Trigonal Ta2ZrWC2 from first principles

Ta2ZrWC2 was modelled from Ta2NbWC2 (P3m1; itself made from Ta2C by substitution) by replacing Nb by Zr.

How was it computed?
The geometry is from r2SCAN (our DFT code, 500 eV cutoff) under symmetry constraints. Values from PBEsol (our DFT code) follow a separate relaxation.

Computing times, on virtual CPUs of a shared AMD EPYC server
Method | k-points | One run
r2SCAN (our DFT code) | 13×13×4 | 50 s on 1 CPU
PBEsol (our DFT code) | 13×13×4 | 36 s on 1 CPU
rSCAN (VASP) | 13×13×4 | not given
MS-B86bl (VASP) | 13×13×4 | not given
HSE06 (our DFT code) | 11×11×3 | 72 s on 4 CPUs
HISS (our DFT code) | 11×11×3 | 60 s on 4 CPUs
One run is the wall time to compute the 6-atom cell from scratch, at fixed geometry with those k-points, plus any analysis of its bands, orbitals and charges, which differs between methods.

The formation energy's elemental references include diamond-cubic C. The plasma energy is the unscreened one, from the bands' slopes on the Fermi surface, which was sampled on a fine grid of its own, and not on the k-mesh. It is not the plasmon's energy, which is shifted by transitions between bands. Among metals that have been measured, Drude fits to optical data mostly come within 10% of such values for simple and noble metals. They are up to about 40% lower for transition metals and their compounds, and lower still for strongly correlated ones. The mean over directions is a root mean square. Spin-orbit coupling can matter with Ta and W: in tests on metals with 5d elements, it lowered the plasma energy by 5% typically and 17% at most. The product ρλ of resistivity and mean free path follows from the Fermi surface alone, which was sampled on a fine grid of its own, and not on the k-mesh. It assumes one mean free path λ for all electrons, and gives neither ρ nor λ by itself. The smaller it is, the less resistivity a thin film's or wire's surfaces add. As a guide to real films it is rough: among metals that have been measured, fits to resistivity against thickness match it for some, and are larger for most, at times tenfold. The mean over directions is a harmonic one, and can be far from the value in any one direction: here the values in the basal plane and along c differ by a factor of up to 1.9. Spin-orbit coupling can matter with Ta and W: in tests on W and Pt, it raised ρλ by 10 to 25%.

What does the calculation predict?
Formation energy (eV/atom): r2SCAN gives −0.561, PBEsol gives −0.516
Volume per atom (Å³): r2SCAN gives 14.13, PBEsol gives 13.89
Drude plasma energy (mean over directions), in eV: r2SCAN gives 1.77, PBEsol gives 1.89
Resistivity times mean free path, ρλ (mean over directions), in 10⁻¹⁶ Ω m²: r2SCAN gives 55.8, PBEsol gives 43.9

It has no band gap in r2SCAN, and the states at the Fermi level are mainly Ta d, W d and Zr d. It has none in HSE06 or HISS either.

What is known of its stability?
At 0 K, r2SCAN finds no imaginary vibration in a supercell of 300 atoms.

Where are the atoms?
The crystal is trigonal (P3m1). Its primitive cell in extended XYZ format, in Å:
6
Lattice="3.1369 0 0 -1.5685 2.7167 0 0 0 9.95" pbc="T T T"
C 0 0 9.946
C 0 0 5.065
Zr 1.568 0.906 3.664
Ta 0 1.811 6.283
Ta 1.568 0.906 8.716
W 0 1.811 1.151